Relaxed structures: TaNbC2

A uniaxial stress strained TaNbC2 along [110]. Positive strain is tensile. Indices refer to the conventional cell of the ordered crystal (P4/mmm). On the cubic axes of the simpler crystal in which Nb and Ta aren't told apart, [110] is of the type <100>. The atoms and the rest of the lattice relaxed, so that the only stress is the imposed one.

TaNbC2 (P4/mmm), -0.75% uniaxial strain along [110], relaxed in r2SCAN (VASP):
{"group": "Cmmm", "cell": {"a": 4.44, "b": 4.481, "c": 4.484}, "sites": [["C", "2b", 0, 0.5, 0], ["C", "2d", 0, 0, 0.5], ["Nb", "2c", 0, 0.5, 0.5], ["Ta", "2a", 0, 0, 0]]}

TaNbC2 (P4/mmm), -0.75% uniaxial strain along [110], relaxed in PBEsol (VASP):
{"group": "Cmmm", "cell": {"a": 4.413, "b": 4.452, "c": 4.453}, "sites": [["C", "2b", 0, 0.5, 0], ["C", "2d", 0, 0, 0.5], ["Nb", "2c", 0, 0.5, 0.5], ["Ta", "2a", 0, 0, 0]]}

TaNbC2 (P4/mmm), -0.75% uniaxial strain along [110], relaxed in TPSS (VASP):
{"group": "Cmmm", "cell": {"a": 4.444, "b": 4.484, "c": 4.485}, "sites": [["C", "2b", 0, 0.5, 0], ["C", "2d", 0, 0, 0.5], ["Nb", "2c", 0, 0.5, 0.5], ["Ta", "2a", 0, 0, 0]]}

TaNbC2 (P4/mmm), -0.75% uniaxial strain along [110], relaxed in WC (SIESTA):
{"group": "Cmmm", "cell": {"a": 4.424, "b": 4.464, "c": 4.465}, "sites": [["C", "2b", 0, 0.5, 0], ["C", "2d", 0, 0, 0.5], ["Nb", "2c", 0, 0.5, 0.5], ["Ta", "2a", 0, 0, 0]]}

TaNbC2 (P4/mmm), +0.75% uniaxial strain along [110], relaxed in r2SCAN (VASP):
{"group": "Cmmm", "cell": {"a": 4.468, "b": 4.508, "c": 4.467}, "sites": [["C", "2b", 0, 0.5, 0], ["C", "2d", 0, 0, 0.5], ["Nb", "2c", 0, 0.5, 0.5], ["Ta", "2a", 0, 0, 0]]}

TaNbC2 (P4/mmm), +0.75% uniaxial strain along [110], relaxed in PBEsol (VASP):
{"group": "Cmmm", "cell": {"a": 4.44, "b": 4.479, "c": 4.439}, "sites": [["C", "2b", 0, 0.5, 0], ["C", "2d", 0, 0, 0.5], ["Nb", "2c", 0, 0.5, 0.5], ["Ta", "2a", 0, 0, 0]]}

TaNbC2 (P4/mmm), +0.75% uniaxial strain along [110], relaxed in TPSS (VASP):
{"group": "Cmmm", "cell": {"a": 4.472, "b": 4.511, "c": 4.47}, "sites": [["C", "2b", 0, 0.5, 0], ["C", "2d", 0, 0, 0.5], ["Nb", "2c", 0, 0.5, 0.5], ["Ta", "2a", 0, 0, 0]]}

TaNbC2 (P4/mmm), +0.75% uniaxial strain along [110], relaxed in WC (SIESTA):
{"group": "Cmmm", "cell": {"a": 4.451, "b": 4.49, "c": 4.45}, "sites": [["C", "2b", 0, 0.5, 0], ["C", "2d", 0, 0, 0.5], ["Nb", "2c", 0, 0.5, 0.5], ["Ta", "2a", 0, 0, 0]]}

TaNbC2 (P4/mmm), +1.5% uniaxial strain along [110], relaxed in r2SCAN (VASP):
{"group": "Cmmm", "cell": {"a": 4.463, "b": 4.541, "c": 4.46}, "sites": [["C", "2b", 0, 0.5, 0], ["C", "2d", 0, 0, 0.5], ["Nb", "2c", 0, 0.5, 0.5], ["Ta", "2a", 0, 0, 0]]}

TaNbC2 (P4/mmm), +1.5% uniaxial strain along [110], relaxed in PBEsol (VASP):
{"group": "Cmmm", "cell": {"a": 4.435, "b": 4.513, "c": 4.433}, "sites": [["C", "2b", 0, 0.5, 0], ["C", "2d", 0, 0, 0.5], ["Nb", "2c", 0, 0.5, 0.5], ["Ta", "2a", 0, 0, 0]]}

TaNbC2 (P4/mmm), +1.5% uniaxial strain along [110], relaxed in TPSS (VASP):
{"group": "Cmmm", "cell": {"a": 4.467, "b": 4.545, "c": 4.465}, "sites": [["C", "2b", 0, 0.5, 0], ["C", "2d", 0, 0, 0.5], ["Nb", "2c", 0, 0.5, 0.5], ["Ta", "2a", 0, 0, 0]]}

TaNbC2 (P4/mmm), +1.5% uniaxial strain along [110], relaxed in WC (SIESTA):
{"group": "Cmmm", "cell": {"a": 4.447, "b": 4.524, "c": 4.443}, "sites": [["C", "2b", 0, 0.5, 0], ["C", "2d", 0, 0, 0.5], ["Nb", "2c", 0, 0.5, 0.5], ["Ta", "2a", 0, 0, 0]]}

TaNbC2 (P4/mmm), +1.5% uniaxial strain along [110], other dimensions held, relaxed in r2SCAN (VASP):
{"group": "Cmmm", "cell": {"a": 4.474, "b": 4.541, "c": 4.476}, "sites": [["C", "2b", 0, 0.5, 0], ["C", "2d", 0, 0, 0.5], ["Nb", "2c", 0, 0.5, 0.5], ["Ta", "2a", 0, 0, 0]]}

TaNbC2 (P4/mmm), +1.5% uniaxial strain along [110], other dimensions held, relaxed in PBEsol (VASP):
{"group": "Cmmm", "cell": {"a": 4.446, "b": 4.513, "c": 4.446}, "sites": [["C", "2b", 0, 0.5, 0], ["C", "2d", 0, 0, 0.5], ["Nb", "2c", 0, 0.5, 0.5], ["Ta", "2a", 0, 0, 0]]}

TaNbC2 (P4/mmm), +1.5% uniaxial strain along [110], other dimensions held, relaxed in TPSS (VASP):
{"group": "Cmmm", "cell": {"a": 4.478, "b": 4.545, "c": 4.477}, "sites": [["C", "2b", 0, 0.5, 0], ["C", "2d", 0, 0, 0.5], ["Nb", "2c", 0, 0.5, 0.5], ["Ta", "2a", 0, 0, 0]]}

TaNbC2 (P4/mmm), +1.5% uniaxial strain along [110], other dimensions held, relaxed in WC (SIESTA):
{"group": "Cmmm", "cell": {"a": 4.457, "b": 4.524, "c": 4.457}, "sites": [["C", "2b", 0, 0.5, 0], ["C", "2d", 0, 0, 0.5], ["Nb", "2c", 0, 0.5, 0.5], ["Ta", "2a", 0, 0, 0]]}
